Relaxed structures: HfSSe

A uniaxial stress strained HfSSe along [1-100]. Positive strain is tensile. The atoms and the rest of the lattice relaxed, so that the only stress is the imposed one.

HfSSe (P3m1), -1.5% uniaxial strain along [1-100], relaxed in PBE+D3(BJ) (VASP):
{"group": "Cm", "cell": {"a": 6.237, "b": 3.667, "c": 5.938, "beta": 90.32}, "sites": [["Hf", "2a", 0.3337, 0, 0.0128], ["S", "2a", 0.4997, 0.5, 0.2508], ["Se", "2a", 0.1666, 0.5, 0.7364]]}

HfSSe (P3m1), -0.75% uniaxial strain along [1-100], relaxed in PBE+D3(BJ) (VASP):
{"group": "Cm", "cell": {"a": 6.285, "b": 3.661, "c": 5.931, "beta": 90.15}, "sites": [["Hf", "2a", 0.3335, 0, 0.0129], ["S", "2a", 0.4998, 0.5, 0.2502], ["Se", "2a", "1/6", 0.5, 0.7369]]}

HfSSe (P3m1), +0.75% uniaxial strain along [1-100], relaxed in PBE+D3(BJ) (VASP):
{"group": "Cm", "cell": {"a": 6.38, "b": 3.651, "c": 5.918, "beta": 90.14}, "sites": [["Hf", "2a", 0.1668, 0.5, 0.013], ["S", "2a", 0.4999, 0.5, 0.249], ["Se", "2a", 0.3333, 0, 0.7379]]}

HfSSe (P3m1), +1.5% uniaxial strain along [1-100], relaxed in PBE+D3(BJ) (VASP):
{"group": "Cm", "cell": {"a": 6.427, "b": 3.646, "c": 5.91, "beta": 90.28}, "sites": [["Hf", "2a", 0.1669, 0.5, 0.0131], ["S", "2a", 0.4997, 0.5, 0.2485], ["Se", "2a", 0.3334, 0, 0.7384]]}

HfSSe (P3m1), +1.5% uniaxial strain along [1-100], other dimensions held, relaxed in PBE+D3(BJ) (VASP):
{"group": "Cm", "cell": {"a": 6.427, "b": 3.656, "c": 5.925, "beta": 90.0}, "sites": [["Hf", "2a", 0.1668, 0.5, 0.0131], ["S", "2a", 0.4989, 0.5, 0.2476], ["Se", "2a", 0.3343, 0, 0.7393]]}
